Crystal record: Cu4Fe3Ni (P-4m2)

This crystal was built from Mn4Fe3Ni (Pmm2; itself made from Fe by substitution) by replacing Mn by Cu.

Structure relaxed by PBEsol in our DFT code. Also run on that structure: OFR2 (VASP). Relaxed separately: the hybrid HSE06 (our DFT code) and the machine-learned potential SevenNet-l3i5.

Computing times, on virtual CPUs of a shared AMD EPYC server
Method | k-points | One run
PBEsol (our DFT code) | 11×11×5 | 1.9 min on 1 CPU
OFR2 (VASP) | 11×11×5 | not given
r2SCAN (VASP) | 11×11×5 | not given
HSE06 (our DFT code) | 9×9×4 | 4.7 min on 12 CPUs
SevenNet-l3i5 | n/a | under 1 s on 1 CPU
PBEsol+DMFT (w2dynamics) | 14×14×8 | not given
One run is the wall time to compute the 8-atom cell from scratch, at fixed geometry with those k-points, plus any analysis of its bands, orbitals and charges, which differs between methods. DMFT's k-points and times are for primitive cells, which can have fewer atoms, and one run covers its bands and all the iterations of its loop.

HSE06 tends to make a metal's bands too wide and its moments too large, so a GGA is often nearer to measurement. OFR2 is an orbital-free form of r2SCAN, made for metals, which takes the density's Laplacian in place of the kinetic energy density. The density of states is a broadened average over interpolated bands, and can be 20% or more from the value at the Fermi level itself. Bulk Cu4Fe3Ni was computed with parallel spins. At its relaxed geometry under PBEsol, one antiparallel start ends about 30 meV per magnetic atom higher, and no other order was tried.

The crystal is tetragonal, P-4m2 (No. 115), with a = 3.569 Å, c = 7.022 Å. Its sites are Cu 2g (1/2, 0, 0.249), 1b (1/2, 1/2, 0), 1c (1/2, 1/2, 1/2); Fe 2g (0, 1/2, 0.250), 1d (0, 0, 1/2); Ni 1a (0, 0, 0).

Property | PBEsol | HSE06 | SevenNet-l3i5 | OFR2
Formation energy (eV/atom) | 0.124 | 0.084 | 0.093 | n/a
Spin moment per atom (μB) | 1.05 | 1.27 | n/a | 1.08
Volume per atom (Å³) | 11.18 | 12.29 | 11.61 | n/a
Bulk modulus (GPa) | n/a | n/a | 149 | n/a
Density of states at E_F (states/eV per atom) | 0.69 | 0.40 | n/a | 0.58

It has no band gap in PBEsol. It has none in HSE06 either. Dynamical mean-field theory (PBEsol+DMFT in w2dynamics; U = 6.6 eV and J = 0.82 eV on Fe d; U = 8.5 eV and J = 0.93 eV on Ni d) describes the paramagnet at 600 K. Such results depend on U and J. The paramagnet is a bad metal, in which d electrons of Fe scatter too strongly to form quasiparticles, so it has no mass enhancement. It has unscreened d moments of up to 2.3 μB.

At 0 K, SevenNet-l3i5 finds no imaginary vibration in a supercell of 64 atoms. In PBEsol it is unstable against its elements.